Crystal record: Gd3Al5SnO14 (P321)

The starting structure is that of La3Ga5SnO14 (P321), with La replaced by Gd, and Ga replaced by Al.

VASP relaxed the atoms and the lattice in PBE+U, with PBE PAW potentials (O, Al, Sn_d, Gd), a 520 eV cutoff, Gaussian smearing of 0.05 eV, U = 6 eV on Gd f and 3×3×5 k-points along the computed cell's own vectors. The spins are collinear and spin–orbit coupling is left out, so no moment has an orbital part. An atom's moment is the part within a sphere round it, so the atoms' moments needn't add up to the cell's. In a test, a search of spin orders like the one below ended with antiparallel spins for three in four known antiferromagnets, and with parallel ones for seven in eight ferromagnets.

Computing times, on virtual CPUs of a shared Intel Xeon server
Method | k-points | Work | Runs | Total CPU time
PBE+U (VASP) | 3×3×5 | 1 cell of 23 atoms, relaxed | 3 | 81 min
A total includes any relaxation, mostly from another method's geometry, and further runs for band edges, spin states, other properties or references, whose cells and meshes can differ.

The PBE+U formation energy is against the pure elements, each relaxed by the same method. It includes the fitted corrections of Wang et al. (2021) that the Materials Project uses: −0.687 eV for each O. In a test on known compounds, such values lay typically 0.05 eV per atom from measured enthalpies, and over 0.18 in one case of ten. It doesn't show whether the crystal is stable against other compounds.

Property | Method and value
Net spin moment of the 23-atom cell | PBE+U gives 21.00 μB
Formation energy | PBE+U gives −3.406 eV/atom
Volume | PBE+U gives 12.30 Å³ per atom

In PBE+U the state given has parallel spins, and a gap at the computed k-points. Its spins started with sizes of 7 μB on Gd. The crystal was first relaxed from a start with parallel spins, and one other pattern of signs was then tried at that geometry. The first state is the one given. The other had antiparallel spins that don't cancel, with a net moment of 7.00 μB for this cell, and lay within 1 meV per atom of Gd of it, above or below. So small a difference leaves the true order open. The relaxation kept the symmetry of the atoms and their starting spins. Any distortions of under 0.02 Å were then averaged out.

The crystal is trigonal, P321 (No. 150), with a = 8.044 Å, c = 5.047 Å. These and the sites are of the conventional cell, and the computed one has 23 atoms.

Element | Site | Position | Spin moment in PBE+U (μB)
O | 6g | 0.2338, 0.0840, 0.2504 | −0.01
O | 6g | 0.3216, 0.4630, 0.3064 | −0.01
O | 2d | 2/3, 1/3, 0.1909 | −0.02
Al | 2d | 1/3, 2/3, 0.4615 | 0.00
Al | 3f | 0, 0.7493, 1/2 | 0.00
Sn | 1a | 0, 0, 0 | 0.00
Gd | 3e | 0, 0.4273, 0 | 6.84